Relaxed structures: TiSiN2O

Biaxial strain was applied to TiSiN2O in the (001) plane. Positive strain is tensile. Indices refer to the conventional cell of the ordered crystal (P21). The atoms and the rest of the lattice relaxed, so that the only stress is the imposed one.

TiSiN2O (P21), +1.5% biaxial strain in the (001) plane, relaxed in r2SCAN (VASP):
{"group": "P2_1", "cell": {"a": 5.596, "b": 5.096, "c": 5.669, "beta": 117.95}, "sites": [["N", "2a", 0.171, 0.3358, 0.1148], ["N", "2a", 0.4099, 0.8565, 0.3585], ["O", "2a", 0.317, 0.7262, 0.7809], ["Si", "2a", 0.4717, 0.1886, 0.3414], ["Ti", "2a", 0.1841, 0.689, 0.0182]]}

TiSiN2O (P21), +1.5% biaxial strain in the (001) plane, relaxed in LDA (VASP):
{"group": "P2_1", "cell": {"a": 5.565, "b": 5.066, "c": 5.64, "beta": 117.95}, "sites": [["N", "2a", 0.1707, 0.3384, 0.1163], ["N", "2a", 0.4069, 0.8555, 0.3571], ["O", "2a", 0.3175, 0.7243, 0.7841], ["Si", "2a", 0.4718, 0.1882, 0.3411], ["Ti", "2a", 0.1824, 0.6896, 0.0181]]}

TiSiN2O (P21), +3% biaxial strain in the (001) plane, relaxed in r2SCAN (VASP):
{"group": "P2_1", "cell": {"a": 5.533, "b": 5.171, "c": 5.753, "beta": 118.41}, "sites": [["N", "2a", 0.1693, 0.34, 0.1188], ["N", "2a", 0.4071, 0.8598, 0.3606], ["O", "2a", 0.3198, 0.7191, 0.7846], ["Si", "2a", 0.4724, 0.1889, 0.3435], ["Ti", "2a", 0.1875, 0.6882, 0.0216]]}

TiSiN2O (P21), +3% biaxial strain in the (001) plane, relaxed in LDA (VASP):
{"group": "P2_1", "cell": {"a": 5.496, "b": 5.141, "c": 5.724, "beta": 118.41}, "sites": [["N", "2a", 0.1691, 0.3427, 0.1203], ["N", "2a", 0.4044, 0.8588, 0.3591], ["O", "2a", 0.3202, 0.7174, 0.7877], ["Si", "2a", 0.4726, 0.1884, 0.3435], ["Ti", "2a", 0.186, 0.6886, 0.0215]]}

TiSiN2O (P21), +4.5% biaxial strain in the (001) plane, relaxed in r2SCAN (VASP):
{"group": "P2_1", "cell": {"a": 5.467, "b": 5.246, "c": 5.758, "beta": 117.39}, "sites": [["N", "2a", 0.0426, 0.6374, 0.6373], ["N", "2a", 0.0458, 0.1563, 0.8784], ["O", "2a", 0.4656, 0.2871, 0.7878], ["Si", "2a", 0.1277, 0.3108, 0.6547], ["Ti", "2a", 0.1662, 0.8124, 0.9749]]}

TiSiN2O (P21), +4.5% biaxial strain in the (001) plane, relaxed in LDA (VASP):
{"group": "P2_1", "cell": {"a": 5.427, "b": 5.216, "c": 5.72, "beta": 117.27}, "sites": [["N", "2a", 0.0419, 0.6384, 0.6389], ["N", "2a", 0.0441, 0.1534, 0.8768], ["O", "2a", 0.4682, 0.2889, 0.7907], ["Si", "2a", 0.1279, 0.3114, 0.6545], ["Ti", "2a", 0.1649, 0.812, 0.975]]}

TiSiN2O (P21), +4.5% biaxial strain in the (001) plane, other dimensions held, relaxed in r2SCAN (VASP):
{"group": "P2_1", "cell": {"a": 5.713, "b": 5.246, "c": 5.837, "beta": 118.61}, "sites": [["N", "2a", 0.1656, 0.3432, 0.1221], ["N", "2a", 0.4033, 0.8619, 0.3633], ["O", "2a", 0.3394, 0.7115, 0.8018], ["Si", "2a", 0.4678, 0.1904, 0.3388], ["Ti", "2a", 0.1887, 0.6889, 0.0234]]}

TiSiN2O (P21), +4.5% biaxial strain in the (001) plane, other dimensions held, relaxed in LDA (VASP):
{"group": "P2_1", "cell": {"a": 5.685, "b": 5.216, "c": 5.807, "beta": 118.58}, "sites": [["N", "2a", 0.1652, 0.3455, 0.1228], ["N", "2a", 0.4012, 0.8609, 0.3621], ["O", "2a", 0.3404, 0.71, 0.8059], ["Si", "2a", 0.4677, 0.1901, 0.3382], ["Ti", "2a", 0.1873, 0.6895, 0.0235]]}
